Tetragonal Hf2WNi from first principles

Hf2WNi was built from Ti2WNi (P4/mmm) by replacing Ti by Hf.

The geometry is from r2SCAN (our DFT code, 500 eV cutoff) under symmetry constraints. Values from the hybrid HSE06 (our DFT code) and PBEsol (our DFT code) follow a separate relaxation.

Computing times, on virtual CPUs of a shared AMD EPYC server
Method | k-points | One run
r2SCAN (our DFT code) | 12×12×6 | 56 s on 1 CPU
PBEsol (our DFT code) | 12×12×6 | 38 s on 1 CPU
LAK (VASP) | 12×12×6 | not given
MS0 (VASP) | 12×12×6 | not given
HSEsol (our DFT code) | 10×10×5 | 38 s on 4 CPUs
HSE06 (our DFT code) | 10×10×5 | 37 s on 4 CPUs
RPA@r2SCAN (VASP) | n/a | not given
One run is the wall time to compute the 4-atom cell from scratch, at fixed geometry with those k-points, plus any analysis of its bands, orbitals and charges, which differs between methods. The RPA's time for a cell covers about twenty starts of its program, on the primitive cell and several k-meshes, which count as one run.

The properties listed below are for a state with no moment on Ni. HSE06 tends to make a metal's bands too wide and its moments too large, so a GGA is often nearer to measurement. The density of states is a broadened average over interpolated bands, and can be 20% or more from the value at the Fermi level itself.

Property | Method and value
Formation energy (eV/atom) | r2SCAN gives −0.143, HSE06 gives −0.096, PBEsol gives −0.171
Volume per atom (Å³) | r2SCAN gives 17.14, HSE06 gives 17.28, PBEsol gives 16.77
Bulk modulus (GPa) | HSE06 gives 162, PBEsol gives 171
Density of states at E_F (states/eV per atom) | r2SCAN gives 0.80, HSE06 gives 0.62, PBEsol gives 0.84
Shear modulus (GPa) | PBEsol gives 60
Debye temperature from elasticity (K) | PBEsol gives 262

It has no band gap in r2SCAN, and the states at the Fermi level are mainly Hf d and W d. It has none in HSEsol or HSE06 either. The machine-learned potential SevenNet-l3i5 disagrees on the shear modulus, giving 35 GPa.

At 0 K, r2SCAN finds no imaginary vibration at the zone centre. The RPA's numerical error is about 5 meV per atom in a crystal with a clear gap and 15 in one without, or at times three times that, so it doesn't resolve smaller differences. Its formation energies count from magnetic elements whose own energies can be 0.1 to 0.2 eV per atom off. In RPA@r2SCAN (VASP), at the r2SCAN geometry, this crystal's formation energy from the elements is −0.130 eV/atom.

{"space_group": "P4/mmm (No. 123)", "abc_angstrom": [3.266, 3.266, 6.428], "angles": [90, 90, 90], "sites": [["Hf", "2g", 0, 0, 0.2543], ["Ni", "1d", 0.5, 0.5, 0.5], ["W", "1c", 0.5, 0.5, 0]]}